Crystal record: Sc4IrAu2Zn (R-3m)

This crystal was built from Sc4IrCu2Zn (R-3m) by replacing Cu by Au.

The geometry is from r2SCAN (our DFT code, 500 eV cutoff) under symmetry constraints. Values from the hybrid HSE06 (our DFT code), PBEsol (our DFT code) and the machine-learned potential PET-OMAD-S follow a separate relaxation.

Computing times, on virtual CPUs of a shared AMD EPYC server
Method | k-points | One run
r2SCAN (our DFT code) | 10×10×10 | 1.9 min on 1 CPU
r2SCAN (VASP) | 10×10×10 | not given
PBEsol (our DFT code) | 10×10×10 | 68 s on 1 CPU
r2SCAN+SOC (our DFT code) | 10×10×10 | 93 s on 4 CPUs
HSE06 (our DFT code) | 8×8×8 | 49 s on 12 CPUs
PET-OMAD-S | n/a | under 1 s on 1 CPU
One run is the wall time to compute the 8-atom cell from scratch, at fixed geometry with those k-points, plus any analysis of its bands, orbitals and charges, which differs between methods.

HSE06 tends to make a metal's bands too wide and its moments too large, so a GGA is often nearer to measurement. The density of states is a broadened average over interpolated bands, and can be 20% or more from the value at the Fermi level itself.

{"space_group": "R-3m (No. 166, hexagonal axes)", "abc_angstrom": [4.713, 4.713, 23.09], "angles": [90, 90, 120], "sites": [["Sc", "6c", 0, 0, 0.1192], ["Sc", "6c", 0, 0, 0.3704], ["Au", "6c", 0, 0, 0.2422], ["Zn", "3b", 0, 0, 0.5], ["Ir", "3a", 0, 0, 0]]}

At 0 K, PET-OMAD-S finds no imaginary vibration in a supercell of 64 atoms.

Formation energy (eV/atom): r2SCAN gives −0.826, HSE06 gives −0.823, PBEsol gives −0.762, PET-OMAD-S gives −0.772
Volume per atom (Å³): r2SCAN gives 18.51, HSE06 gives 18.63, PBEsol gives 18.06, PET-OMAD-S gives 17.98
Bulk modulus (GPa): PET-OMAD-S gives 111
Density of states at E_F (states/eV per atom): r2SCAN gives 0.63, HSE06 gives 0.50, PBEsol gives 0.72

It has no band gap in r2SCAN. It has none in HSE06 either.